Crystal record: In4Al2B2Sb3As5 (Amm2)

In4Al2B2Sb3As5 was modelled from In2AlBSb4 (Pmm2; itself made from InAlSb2 by substitution) by replacing 62.5% of the Sb by As in an ordered pattern.

We optimised the atoms and lattice with plane-wave r2SCAN in VASP, keeping the symmetry. We then ran the hybrid HSE06 (VASP) on the result. For comparison we relaxed it with LDA (GPAW).

Computing times, on virtual CPUs of a shared server
Method | k-points | One run
r2SCAN (VASP) | 4×4×3 | not given
r2SCAN (GPAW) | 4×4×3 | 2.7 min on 8 CPUs
LDA (GPAW) | 4×4×3 | 4.5 min on 6 CPUs
SCAN (VASP) | 4×4×3 | not given
HSE06 (VASP) | 2×2×2 | not given
One run is the wall time to compute the 16-atom cell from scratch, at fixed geometry with those k-points, plus any analysis of its bands, orbitals and charges, which differs between methods.

data_In4Al2B2Sb3As5
_symmetry_space_group_name_H-M 'Amm2'
_symmetry_Int_Tables_number 38
_cell_length_a 8.152
_cell_length_b 8.218
_cell_length_c 11.964
_cell_angle_alpha 90
_cell_angle_beta 90
_cell_angle_gamma 90
loop_
_atom_site_label
_atom_site_fract_x
_atom_site_fract_y
_atom_site_fract_z
B1 0.5 0.2483 0.2358
Al1 0 0.2615 0.2513
In1 0.2589 0 0.004
In2 0.2721 0 0.5092
As1 0 0 0.874
Sb1 0 0 0.3763
As2 0.2746 0.2496 0.1429
Sb2 0.5 0 0.8391
Sb3 0.5 0 0.3384

Al has 3 As at 2.45 to 2.59 and 1 Sb at 2.62 Å; B has 2 As at 2.15 and 2 Sb at 2.38 to 2.41 Å.

Property | Method and value
Band gap (eV) | r2SCAN gives 0.09, HSE06 gives 0.48, LDA gives 0.00
Formation energy (eV/atom) | r2SCAN gives −0.101, LDA gives 0.012
Volume per atom (Å³) | r2SCAN gives 25.05, LDA gives 23.94

The r2SCAN gap is so narrow that the bands may be crossed or inverted.

At 0 K, the machine-learned potential MACE-MPA-0 finds no imaginary vibration at the zone centre. Its r2SCAN energy of mixing from In2AlBSb4 and In2AlBAs4 in the Pmm2 structure is +6 meV/atom.